Relaxed structures: Sr2ZrHfO6

The crystal structure of Sr2ZrHfO6 was changed from P4/mmm to P4mm or I4/m. The composition was held, and the atoms and the lattice relaxed within each structure's symmetry.

Sr2ZrHfO6 (P4mm), unstable to distortion according to a learned potential, relaxed in PBE (VASP):
{"group": "P4mm", "cell": {"a": 4.15, "c": 8.365}, "sites": [["Hf", "1a", 0, 0, 0.2452], ["O", "1a", 0, 0, 0.4869], ["O", "1a", 0, 0, 0.9903], ["O", "2c", 0, 0.5, 0.2304], ["O", "2c", 0, 0.5, 0.7287], ["Sr", "1b", 0.5, 0.5, 0.0147], ["Sr", "1b", 0.5, 0.5, 0.5113], ["Zr", "1a", 0, 0, 0.7455]]}
